Relaxed structures: PtSi

In PtSi, one Pt atom in 16 was replaced by Pd or Au. All runs used one cell of 32 atoms, in which the atoms and the lattice relaxed.

Pd substituting for Pt in PtSi (Pnma), 1 in 16, relaxed in PBEsol:
32
Lattice="-5.5581 0 -5.9186 5.5607 0 -5.921 5.5594 -7.2258 -0.0012" pbc="T T T"
Pt 0.012 -0.902 -10.711
Pt 2.792 -4.506 -9.999
Si 6.553 -6.323 -9.389
Si 0.988 -2.704 -9.38
Si 4.578 -4.518 -8.381
Si -0.981 -0.902 -8.379
Pd 8.344 -6.323 -7.766
Pt 2.774 -6.323 -7.734
Pt 2.766 -2.669 -7.739
Pt 5.579 -6.323 -7.064
Pt -0.013 -2.709 -7.056
Pt 5.547 -2.711 -7.057
Si 1.795 -4.505 -6.428
Si 7.347 -4.541 -6.413
Si -3.764 -0.915 -6.427
Si 1.787 -0.878 -6.412
Si 3.775 -6.323 -5.425
Si 9.318 -6.323 -5.426
Si -1.793 -2.71 -5.415
Si 3.767 -2.709 -5.417
Pt 0.011 -4.517 -4.791
Pt 5.567 -4.514 -4.785
Pt 0.007 -0.906 -4.784
Pt 2.79 -4.529 -4.1
Pt -2.769 -0.89 -4.099
Pt 2.79 -0.913 -4.079
Si 6.548 -6.323 -3.455
Si 0.986 -2.715 -3.461
Si 4.577 -4.513 -2.461
Si -0.982 -0.906 -2.46
Pt 2.764 -2.75 -1.819
Pt 5.533 -6.323 -1.143

Au substituting for Pt in PtSi (Pnma), 1 in 16, relaxed in PBEsol:
32
Lattice="-5.5885 0 -5.9084 5.601 0 -5.9204 5.5947 -7.2529 -0.006" pbc="T T T"
Pt 0.03 -0.921 -10.706
Pt 2.823 -4.524 -10.001
Si 6.549 -6.346 -9.418
Si 1.012 -2.717 -9.374
Si 4.61 -4.536 -8.372
Si -0.985 -0.904 -8.366
Au 8.389 -6.346 -7.77
Pt 2.784 -6.346 -7.738
Pt 2.796 -2.699 -7.738
Pt 5.588 -6.346 -7.062
Pt 5.589 -2.734 -7.051
Pt -0.006 -2.705 -7.045
Si 1.812 -4.528 -6.429
Si 7.379 -4.5 -6.391
Si -3.783 -0.911 -6.423
Si 1.784 -0.939 -6.385
Si 3.789 -6.346 -5.425
Si 9.432 -6.346 -5.37
Si -1.797 -2.721 -5.41
Si 3.797 -2.719 -5.416
Pt 0.024 -4.518 -4.791
Pt 5.602 -4.537 -4.777
Pt 0.007 -0.903 -4.771
Pt 2.82 -4.534 -4.106
Pt -2.775 -0.906 -4.099
Pt 2.816 -0.916 -4.086
Si 6.588 -6.346 -3.46
Si 1.005 -2.723 -3.46
Si 4.64 -4.498 -2.474
Si -0.955 -0.942 -2.468
Pt 2.789 -2.74 -1.824
Pt 5.565 -6.346 -1.15
